Relaxed structures: W3MoS2Te6

Biaxial strain was applied to W3MoS2Te6 in the (001) plane. Positive strain is tensile. Indices refer to the conventional cell of the ordered crystal (Pm). The atoms and the rest of the lattice relaxed, so that the only stress is the imposed one.

W3MoS2Te6 (Pm), -1% biaxial strain in the (001) plane, relaxed in PBE+D3(BJ) (VASP):
{"group": "Pm", "cell": {"a": 6.185, "b": 3.331, "c": 13.324, "beta": 92.32}, "sites": [["Mo", "1b", 0.9918, 0.5, 0.4993], ["S", "1b", 0.0978, 0.5, 0.8493], ["S", "1b", 0.7443, 0.5, 0.6348], ["Te", "1a", 0.2525, 0, 0.6241], ["Te", "1a", 0.2814, 0, 0.1378], ["Te", "1a", 0.6094, 0, 0.8606], ["Te", "1a", 0.8736, 0, 0.3479], ["Te", "1b", 0.3704, 0.5, 0.3942], ["Te", "1b", 0.7655, 0.5, 0.0912], ["W", "1a", 0.0102, 0, 0.9705], ["W", "1a", 0.6351, 0, 0.5148], ["W", "1b", 0.3681, 0.5, 0.985]]}

W3MoS2Te6 (Pm), +1% biaxial strain in the (001) plane, relaxed in PBE+D3(BJ) (VASP):
{"group": "Pm", "cell": {"a": 6.31, "b": 3.398, "c": 12.984, "beta": 92.24}, "sites": [["Mo", "1b", 0.9942, 0.5, 0.5003], ["S", "1b", 0.0949, 0.5, 0.8468], ["S", "1b", 0.7463, 0.5, 0.6373], ["Te", "1a", 0.2555, 0, 0.6243], ["Te", "1a", 0.2775, 0, 0.1387], ["Te", "1a", 0.6047, 0, 0.8605], ["Te", "1a", 0.8786, 0, 0.3469], ["Te", "1b", 0.3766, 0.5, 0.396], ["Te", "1b", 0.762, 0.5, 0.0896], ["W", "1a", 0.0071, 0, 0.9689], ["W", "1a", 0.6401, 0, 0.5161], ["W", "1b", 0.3626, 0.5, 0.9841]]}

W3MoS2Te6 (Pm), +2% biaxial strain in the (001) plane, relaxed in PBE+D3(BJ) (VASP) (doubtful):
{"group": "Pm", "cell": {"a": 6.372, "b": 3.432, "c": 12.824, "beta": 92.27}, "sites": [["Mo", "1b", 0.9953, 0.5, 0.5001], ["S", "1b", 0.0934, 0.5, 0.8463], ["S", "1b", 0.7474, 0.5, 0.6377], ["Te", "1a", 0.2572, 0, 0.6239], ["Te", "1a", 0.2762, 0, 0.1398], ["Te", "1a", 0.602, 0, 0.861], ["Te", "1a", 0.8805, 0, 0.3457], ["Te", "1b", 0.379, 0.5, 0.3964], ["Te", "1b", 0.7607, 0.5, 0.0893], ["W", "1a", 0.0059, 0, 0.969], ["W", "1a", 0.6424, 0, 0.516], ["W", "1b", 0.36, 0.5, 0.9843]]}

W3MoS2Te6 (Pm), +2% biaxial strain in the (001) plane, other dimensions held, relaxed in PBE+D3(BJ) (VASP):
{"group": "Pm", "cell": {"a": 6.373, "b": 3.432, "c": 13.153, "beta": 92.28}, "sites": [["Mo", "1b", 0.9945, 0.5, 0.5009], ["S", "1b", 0.0938, 0.5, 0.8487], ["S", "1b", 0.7464, 0.5, 0.6354], ["Te", "1a", 0.2565, 0, 0.6226], ["Te", "1a", 0.2766, 0, 0.1355], ["Te", "1a", 0.6031, 0, 0.8622], ["Te", "1a", 0.8802, 0, 0.3501], ["Te", "1b", 0.3779, 0.5, 0.3986], ["Te", "1b", 0.7617, 0.5, 0.087], ["W", "1a", 0.0068, 0, 0.9685], ["W", "1a", 0.6415, 0, 0.5164], ["W", "1b", 0.361, 0.5, 0.9836]]}
